Relaxed structures: CsF2

The amount of K in CsF2 was varied, by putting it in place of one Cs atom in cells of 24 and 15 atoms. In each cell the atoms and the lattice relaxed.

CsF2 (I4/mmm), relaxed in BEEF-vdW (VASP):
{"group": "I4/mmm", "cell": {"a": 4.377, "c": 7.698}, "sites": [["Cs", "2a", 0, 0, 0], ["F", "4e", 0, 0, 0.3655]]}

CsF2 (I4/mmm), relaxed in r2SCAN+D3(BJ) (our DFT code):
{"group": "I4/mmm", "cell": {"a": 4.145, "c": 7.254}, "sites": [["Cs", "2a", 0, 0, 0], ["F", "4e", 0, 0, 0.3592]]}

CsF2 (I4/mmm), relaxed in HSE12s+SOC (our DFT code):
{"group": "I4/mmm", "cell": {"a": 4.235, "c": 7.09}, "sites": [["Cs", "2a", 0, 0, 0], ["F", "4e", 0, 0, 0.3563]]}

CsF2 (I4/mmm), relaxed in optB88-vdW (SIESTA):
{"group": "I4/mmm", "cell": {"a": 4.069, "c": 7.291}, "sites": [["Cs", "2a", 0, 0, 0], ["F", "4e", 0, 0, 0.3586]]}

K substituting for Cs in CsF2 (I4/mmm), 12.5% K, relaxed in r2SCAN (our DFT code):
{"group": "I4/mmm", "cell": {"a": 8.235, "c": 14.519}, "sites": [["Cs", "2b", 0, 0, 0.5], ["Cs", "4c", 0, 0.5, 0], ["Cs", "8f", 0.25, 0.25, 0.25], ["F", "4e", 0, 0, 0.19], ["F", "4e", 0, 0, 0.3325], ["F", "8g", 0, 0.5, 0.1795], ["F", "16m", 0.2398, 0.2398, 0.0697], ["K", "2a", 0, 0, 0]]}

K substituting for Cs in CsF2 (I4/mmm), 12.5% K, relaxed in PBEsol (our DFT code):
{"group": "I4/mmm", "cell": {"a": 8.192, "c": 14.195}, "sites": [["Cs", "2b", 0, 0, 0.5], ["Cs", "4c", 0, 0.5, 0], ["Cs", "8f", 0.25, 0.25, 0.25], ["F", "4e", 0, 0, 0.1911], ["F", "4e", 0, 0, 0.3368], ["F", "8g", 0, 0.5, 0.1775], ["F", "16m", 0.244, 0.244, 0.072], ["K", "2a", 0, 0, 0]]}

K substituting for Cs in CsF2 (I4/mmm), 12.5% K, relaxed in BEEF-vdW (VASP):
{"group": "I4/mmm", "cell": {"a": 8.619, "c": 15.337}, "sites": [["Cs", "2b", 0, 0, 0.5], ["Cs", "4c", 0, 0.5, 0], ["Cs", "8f", 0.25, 0.25, 0.25], ["F", "4e", 0, 0, 0.1902], ["F", "4e", 0, 0, 0.3281], ["F", "8g", 0, 0.5, 0.1821], ["F", "16m", 0.2346, 0.2346, 0.0666], ["K", "2a", 0, 0, 0]]}

K substituting for Cs in CsF2 (I4/mmm), 12.5% K, relaxed in r2SCAN+D3(BJ) (our DFT code):
{"group": "I4/mmm", "cell": {"a": 8.164, "c": 14.421}, "sites": [["Cs", "2b", 0, 0, 0.5], ["Cs", "4c", 0, 0.5, 0], ["Cs", "8f", 0.25, 0.25, 0.25], ["F", "4e", 0, 0, 0.1877], ["F", "4e", 0, 0, 0.3337], ["F", "8g", 0, 0.5, 0.1789], ["F", "16m", 0.2403, 0.2403, 0.0701], ["K", "2a", 0, 0, 0]]}

K substituting for Cs in CsF2 (I4/mmm), 12.5% K, relaxed in HSE06 (our DFT code) (doubtful: this method may have relaxed the cell to another structure than the given one):
{"group": "I4/mmm", "cell": {"a": 8.373, "c": 14.317}, "sites": [["Cs", "2b", 0, 0, 0.5], ["Cs", "4c", 0, 0.5, 0], ["Cs", "8f", 0.25, 0.25, 0.25], ["F", "4e", 0, 0, 0.1839], ["F", "4e", 0, 0, 0.3619], ["F", "8g", 0, 0.5, 0.1789], ["F", "16m", 0.2365, 0.2365, 0.4286], ["K", "2a", 0, 0, 0]]}

K substituting for Cs in CsF2 (I4/mmm), 12.5% K, relaxed in optB88-vdW (SIESTA):
{"group": "I4/mmm", "cell": {"a": 8.036, "c": 14.519}, "sites": [["Cs", "2b", 0, 0, 0.5], ["Cs", "4c", 0, 0.5, 0], ["Cs", "8f", 0.25, 0.25, 0.25], ["F", "4e", 0, 0, 0.1854], ["F", "4e", 0, 0, 0.33], ["F", "8g", 0, 0.5, 0.1785], ["F", "16m", 0.2396, 0.2396, 0.0703], ["K", "2a", 0, 0, 0]]}

K substituting for Cs in CsF2 (I4/mmm), 20% K, relaxed in r2SCAN (our DFT code):
{"group": "I4/m", "cell": {"a": 9.139, "c": 7.256}, "sites": [["Cs", "8h", 0.097, 0.7036, 0.5], ["F", "4e", 0, 0, 0.359], ["F", "16i", 0.0925, 0.7148, 0.1388], ["K", "2a", 0, 0, 0]]}

K substituting for Cs in CsF2 (I4/mmm), 20% K, relaxed in PBEsol (our DFT code):
{"group": "I4/m", "cell": {"a": 9.118, "c": 7.08}, "sites": [["Cs", "8h", 0.098, 0.704, 0.5], ["F", "4e", 0, 0, 0.3568], ["F", "16i", 0.0941, 0.7105, 0.1432], ["K", "2a", 0, 0, 0]]}

K substituting for Cs in CsF2 (I4/mmm), 20% K, relaxed in BEEF-vdW (VASP):
{"group": "I4/m", "cell": {"a": 9.529, "c": 7.72}, "sites": [["Cs", "8h", 0.099, 0.7015, 0.5], ["F", "4e", 0, 0, 0.3673], ["F", "16i", 0.0906, 0.7195, 0.1336], ["K", "2a", 0, 0, 0]]}

K substituting for Cs in CsF2 (I4/mmm), 20% K, relaxed in r2SCAN+D3(BJ) (our DFT code):
{"group": "I4/m", "cell": {"a": 9.068, "c": 7.228}, "sites": [["Cs", "8h", 0.0967, 0.2966, 0.5], ["F", "4e", 0, 0, 0.3581], ["F", "16i", 0.0927, 0.2849, 0.1397], ["K", "2a", 0, 0, 0]]}

K substituting for Cs in CsF2 (I4/mmm), 20% K, relaxed in HSE06 (our DFT code):
{"group": "I4/m", "cell": {"a": 9.386, "c": 7.15}, "sites": [["Cs", "8h", 0.0977, 0.2948, 0.5], ["F", "4e", 0, 0, 0.3571], ["F", "16i", 0.0937, 0.2891, 0.1398], ["K", "2a", 0, 0, 0]]}

K substituting for Cs in CsF2 (I4/mmm), 20% K, relaxed in optB88-vdW (SIESTA):
{"group": "I4/m", "cell": {"a": 8.923, "c": 7.271}, "sites": [["Cs", "8h", 0.0969, 0.2977, 0.5], ["F", "4e", 0, 0, 0.3579], ["F", "16i", 0.0931, 0.2849, 0.1403], ["K", "2a", 0, 0, 0]]}
